Relaxed structures: GaAl3P2As2

In GaAl3P2As2, one Al atom in 12 (next to 4 As) was replaced by Ge, In or Sn. All runs used one cell of 32 atoms, in which the atoms and the lattice relaxed.

GaAl3P2As2 (P-4m2), relaxed in r2SCAN (VASP):
{"group": "P-4m2", "cell": {"a": 3.939, "c": 11.133}, "sites": [["Al", "1a", 0, 0, 0], ["Al", "2f", 0.5, 0.5, 0.2589], ["As", "2g", 0, 0.5, 0.1295], ["Ga", "1d", 0, 0, 0.5], ["P", "2g", 0, 0.5, 0.621]]}

GaAl3P2As2 (P-4m2), relaxed in AM05 (VASP):
{"group": "P-4m2", "cell": {"a": 3.942, "c": 11.142}, "sites": [["Al", "1a", 0, 0, 0], ["Al", "2f", 0.5, 0.5, 0.2595], ["As", "2g", 0, 0.5, 0.1298], ["Ga", "1d", 0, 0, 0.5], ["P", "2g", 0, 0.5, 0.6202]]}

GaAl3P2As2 (P-4m2), relaxed in r2SCAN0 (VASP):
{"group": "P-4m2", "cell": {"a": 3.914, "c": 11.104}, "sites": [["Al", "1a", 0, 0, 0], ["Al", "2f", 0.5, 0.5, 0.2585], ["As", "2g", 0, 0.5, 0.1293], ["Ga", "1d", 0, 0, 0.5], ["P", "2g", 0, 0.5, 0.621]]}

GaAl3P2As2 (P-4m2), relaxed in HSE06 (VASP):
{"group": "P-4m2", "cell": {"a": 3.937, "c": 11.146}, "sites": [["Al", "1a", 0, 0, 0], ["Al", "2f", 0.5, 0.5, 0.2587], ["As", "2g", 0, 0.5, 0.1294], ["Ga", "1d", 0, 0, 0.5], ["P", "2g", 0, 0.5, 0.6211]]}

Ge substituting for Al (next to 4 As) in GaAl3P2As2 (P-4m2), 1 in 12, relaxed in r2SCAN (VASP):
{"group": "I-4m2", "cell": {"a": 7.892, "c": 22.317}, "sites": [["Al", "2b", 0, 0, 0.5], ["Al", "4f", 0, 0.5, 0.5012], ["Al", "16j", 0.2486, 0.2487, 0.63], ["As", "8i", 0, 0.2491, 0.5649], ["As", "8i", 0, 0.2583, 0.0662], ["Ga", "2c", 0, 0.5, 0.25], ["Ga", "2d", 0, 0.5, 0.75], ["Ga", "4e", 0, 0, 0.249], ["Ge", "2a", 0, 0, 0], ["P", "8i", 0, 0.2489, 0.3098], ["P", "8i", 0, 0.2507, 0.811]]}

Ge substituting for Al (next to 4 As) in GaAl3P2As2 (P-4m2), 1 in 12, relaxed in PBEsol (Quantum ESPRESSO):
{"group": "I-4m2", "cell": {"a": 7.883, "c": 22.281}, "sites": [["Al", "2b", 0, 0, 0.5], ["Al", "4f", 0, 0.5, 0.5016], ["Al", "16j", 0.2487, 0.2492, 0.6303], ["As", "8i", 0, 0.2488, 0.5651], ["As", "8i", 0, 0.2569, 0.0658], ["Ga", "2c", 0, 0.5, 0.25], ["Ga", "2d", 0, 0.5, 0.75], ["Ga", "4e", 0, 0, 0.2494], ["Ge", "2a", 0, 0, 0], ["P", "8i", 0, 0.2496, 0.3097], ["P", "8i", 0, 0.2505, 0.8105]]}

Ge substituting for Al (next to 4 As) in GaAl3P2As2 (P-4m2), 1 in 12, relaxed in AM05 (VASP):
{"group": "I-4m2", "cell": {"a": 7.897, "c": 22.334}, "sites": [["Al", "2b", 0, 0, 0.5], ["Al", "4f", 0, 0.5, 0.5013], ["Al", "16j", 0.2486, 0.2487, 0.3697], ["As", "8i", 0, 0.249, 0.5651], ["As", "8i", 0, 0.258, 0.0662], ["Ga", "2c", 0, 0.5, 0.25], ["Ga", "2d", 0, 0.5, 0.75], ["Ga", "4e", 0, 0, 0.2489], ["Ge", "2a", 0, 0, 0], ["P", "8i", 0, 0.249, 0.3093], ["P", "8i", 0, 0.2509, 0.8107]]}

Ge substituting for Al (next to 4 As) in GaAl3P2As2 (P-4m2), 1 in 12, relaxed in HSE06 (VASP):
{"group": "I-4m2", "cell": {"a": 7.886, "c": 22.357}, "sites": [["Al", "2b", 0, 0, 0.5], ["Al", "4f", 0, 0.5, 0.5013], ["Al", "16j", 0.2486, 0.2486, 0.3701], ["As", "8i", 0, 0.249, 0.5648], ["As", "8i", 0, 0.2578, 0.066], ["Ga", "2c", 0, 0.5, 0.25], ["Ga", "2d", 0, 0.5, 0.75], ["Ga", "4e", 0, 0, 0.2488], ["Ge", "2a", 0, 0, 0], ["P", "8i", 0, 0.2488, 0.3098], ["P", "8i", 0, 0.2508, 0.8111]]}

In substituting for Al (next to 4 As) in GaAl3P2As2 (P-4m2), 1 in 12, relaxed in r2SCAN (VASP):
{"group": "I-4m2", "cell": {"a": 7.912, "c": 22.372}, "sites": [["Al", "2b", 0, 0, 0.5], ["Al", "4f", 0, 0.5, 0.0003], ["Al", "16j", 0.2468, 0.2478, 0.6305], ["As", "8i", 0, 0.25, 0.5644], ["As", "8i", 0, 0.2624, 0.0689], ["Ga", "2c", 0, 0.5, 0.25], ["Ga", "2d", 0, 0.5, 0.75], ["Ga", "4e", 0, 0, 0.248], ["In", "2a", 0, 0, 0], ["P", "8i", 0, 0.2469, 0.3089], ["P", "8i", 0, 0.2517, 0.8111]]}

In substituting for Al (next to 4 As) in GaAl3P2As2 (P-4m2), 1 in 12, relaxed in PBEsol (Quantum ESPRESSO):
{"group": "I-4m2", "cell": {"a": 7.905, "c": 22.342}, "sites": [["Al", "2b", 0, 0, 0.5], ["Al", "4f", 0, 0.5, 0.0002], ["Al", "16j", 0.2468, 0.2478, 0.6308], ["As", "8i", 0, 0.25, 0.5646], ["As", "8i", 0, 0.262, 0.069], ["Ga", "2c", 0, 0.5, 0.25], ["Ga", "2d", 0, 0.5, 0.75], ["Ga", "4e", 0, 0, 0.2479], ["In", "2a", 0, 0, 0], ["P", "8i", 0, 0.247, 0.3086], ["P", "8i", 0, 0.2517, 0.8108]]}

In substituting for Al (next to 4 As) in GaAl3P2As2 (P-4m2), 1 in 12, relaxed in AM05 (VASP):
{"group": "I-4m2", "cell": {"a": 7.916, "c": 22.383}, "sites": [["Al", "2b", 0, 0, 0.5], ["Al", "4f", 0, 0.5, 0.0002], ["Al", "16j", 0.2469, 0.2479, 0.6308], ["As", "8i", 0, 0.25, 0.5646], ["As", "8i", 0, 0.2619, 0.0689], ["Ga", "2c", 0, 0.5, 0.25], ["Ga", "2d", 0, 0.5, 0.75], ["Ga", "4e", 0, 0, 0.248], ["In", "2a", 0, 0, 0], ["P", "8i", 0, 0.2471, 0.3086], ["P", "8i", 0, 0.2516, 0.8107]]}

In substituting for Al (next to 4 As) in GaAl3P2As2 (P-4m2), 1 in 12, relaxed in r2SCAN0 (VASP):
{"group": "I-4m2", "cell": {"a": 7.864, "c": 22.317}, "sites": [["Al", "2b", 0, 0, 0.5], ["Al", "4f", 0, 0.5, 0.0002], ["Al", "16j", 0.247, 0.2479, 0.6303], ["As", "8i", 0, 0.2499, 0.5644], ["As", "8i", 0, 0.262, 0.0687], ["Ga", "2c", 0, 0.5, 0.25], ["Ga", "2d", 0, 0.5, 0.75], ["Ga", "4e", 0, 0, 0.2481], ["In", "2a", 0, 0, 0], ["P", "8i", 0, 0.2471, 0.3089], ["P", "8i", 0, 0.2516, 0.811]]}

In substituting for Al (next to 4 As) in GaAl3P2As2 (P-4m2), 1 in 12, relaxed in HSE06 (VASP):
{"group": "I-4m2", "cell": {"a": 7.909, "c": 22.395}, "sites": [["Al", "2b", 0, 0, 0.5], ["Al", "4f", 0, 0.5, 0.0003], ["Al", "16j", 0.2469, 0.2478, 0.6304], ["As", "8i", 0, 0.2499, 0.5644], ["As", "8i", 0, 0.2621, 0.0687], ["Ga", "2c", 0, 0.5, 0.25], ["Ga", "2d", 0, 0.5, 0.75], ["Ga", "4e", 0, 0, 0.248], ["In", "2a", 0, 0, 0], ["P", "8i", 0, 0.247, 0.309], ["P", "8i", 0, 0.2516, 0.8112]]}

Sn substituting for Al (next to 4 As) in GaAl3P2As2 (P-4m2), 1 in 12, relaxed in r2SCAN (VASP):
{"group": "I-4m2", "cell": {"a": 7.926, "c": 22.335}, "sites": [["Al", "2b", 0, 0, 0.5], ["Al", "4f", 0, 0.5, 0.5015], ["Al", "16j", 0.2452, 0.2475, 0.6312], ["As", "8i", 0, 0.2488, 0.5646], ["As", "8i", 0, 0.2679, 0.0696], ["Ga", "2c", 0, 0.5, 0.25], ["Ga", "2d", 0, 0.5, 0.75], ["Ga", "4e", 0, 0, 0.2477], ["P", "8i", 0, 0.2472, 0.3087], ["P", "8i", 0, 0.252, 0.8112], ["Sn", "2a", 0, 0, 0]]}

Sn substituting for Al (next to 4 As) in GaAl3P2As2 (P-4m2), 1 in 12, relaxed in PBEsol (Quantum ESPRESSO):
{"group": "I-4m2", "cell": {"a": 7.921, "c": 22.294}, "sites": [["Al", "2b", 0, 0, 0.5], ["Al", "4f", 0, 0.5, 0.5018], ["Al", "16j", 0.2451, 0.2477, 0.6315], ["As", "8i", 0, 0.2486, 0.5648], ["As", "8i", 0, 0.2678, 0.0697], ["Ga", "2c", 0, 0.5, 0.25], ["Ga", "2d", 0, 0.5, 0.75], ["Ga", "4e", 0, 0, 0.2479], ["P", "8i", 0, 0.2475, 0.3085], ["P", "8i", 0, 0.2519, 0.8108], ["Sn", "2a", 0, 0, 0]]}

Sn substituting for Al (next to 4 As) in GaAl3P2As2 (P-4m2), 1 in 12, relaxed in AM05 (VASP):
{"group": "I-4m2", "cell": {"a": 7.931, "c": 22.34}, "sites": [["Al", "2b", 0, 0, 0.5], ["Al", "4f", 0, 0.5, 0.5017], ["Al", "16j", 0.2452, 0.2476, 0.6315], ["As", "8i", 0, 0.2486, 0.5648], ["As", "8i", 0, 0.2678, 0.0697], ["Ga", "2c", 0, 0.5, 0.25], ["Ga", "2d", 0, 0.5, 0.75], ["Ga", "4e", 0, 0, 0.2479], ["P", "8i", 0, 0.2475, 0.3084], ["P", "8i", 0, 0.2519, 0.8107], ["Sn", "2a", 0, 0, 0]]}

Sn substituting for Al (next to 4 As) in GaAl3P2As2 (P-4m2), 1 in 12, relaxed in HSE06 (VASP):
{"group": "I-4m2", "cell": {"a": 7.911, "c": 22.442}, "sites": [["Al", "2b", 0, 0, 0.5], ["Al", "4f", 0, 0.5, 0.5014], ["Al", "16j", 0.2453, 0.2471, 0.631], ["As", "8i", 0, 0.2488, 0.5646], ["As", "8i", 0, 0.2681, 0.0696], ["Ga", "2c", 0, 0.5, 0.25], ["Ga", "2d", 0, 0.5, 0.75], ["Ga", "4e", 0, 0, 0.2475], ["P", "8i", 0, 0.2468, 0.3087], ["P", "8i", 0, 0.252, 0.8114], ["Sn", "2a", 0, 0, 0]]}
